Tetragonal Y3Zn2Ga from first principles

The starting structure is a calculated one from the Alexandria database (agm003436501).

Structure relaxed by r2SCAN in our DFT code. Relaxed separately: the hybrid HSE06 (our DFT code).

Computing times, on virtual CPUs of a shared Intel Xeon server
Method | k-points | One run
r2SCAN (our DFT code) | 11×11×4 | 71 s on 1 CPU
TM (VASP) | 11×11×4 | not given
r2SCAN+D3(BJ)-ATM (our DFT code) | 11×11×4 | 2.2 min on 2 CPUs
HSEsol (our DFT code) | 9×9×3 | 80 s on 4 CPUs
HSE06 (our DFT code) | 9×9×3 | 79 s on 4 CPUs
One run is the wall time to compute the 6-atom cell from scratch, at fixed geometry with those k-points, plus any analysis of its bands, orbitals and charges, which differs between methods.

The plasma energy is the unscreened one, from the bands' slopes on the Fermi surface, which was sampled on a fine grid of its own, and not on the k-mesh. It is not the plasmon's energy, which is shifted by transitions between bands. Among metals that have been measured, Drude fits to optical data mostly come within 10% of such values for simple and noble metals. They are up to about 40% lower for transition metals and their compounds, and lower still for strongly correlated ones. The mean over directions is a root mean square. The resistivity is only the part that phonons cause in a perfect, ordered crystal, by the Boltzmann equation with harmonic phonons and no thermal expansion. In tests, half of 74 compounds measured 1.1 to 2 times r2SCAN's value, or 1.2 to 2.1 times PBEsol's, in part from their defects. A quarter measured more, carbides often several times as much, and a few about a third less than was computed. The mean over directions is the inverse of the mean conductivity, and is near a polycrystal's value. HSE06 tends to make a metal's bands too wide and its moments too large, so a GGA is often nearer to measurement.

The crystal is tetragonal (P4/mmm). Its primitive cell in POSCAR format:
Y3Zn2Ga
1.0
3.5579 0 0
0 3.5579 0
0 0 10.746
Zn Ga Y
2 1 3
Direct
0.5 0.5 0.1632
0.5 0.5 0.8368
0.5 0.5 0.5
0 0 0
0 0 0.3325
0 0 0.6675

At 0 K, r2SCAN finds no imaginary vibration in a supercell of 192 atoms.

Method | Formation energy (eV/atom) | Volume per atom (Å³) | Resistivity from phonons at 300 K (mean over directions), in μΩ cm | Drude plasma energy (mean over directions), in eV
r2SCAN | −0.499 | 22.67 | 45.9 | 3.75
HSE06 | −0.499 | 23.03 | n/a | n/a

It has no band gap in r2SCAN, and the states at the Fermi level are mainly Y d. It has none in HSEsol or HSE06 either.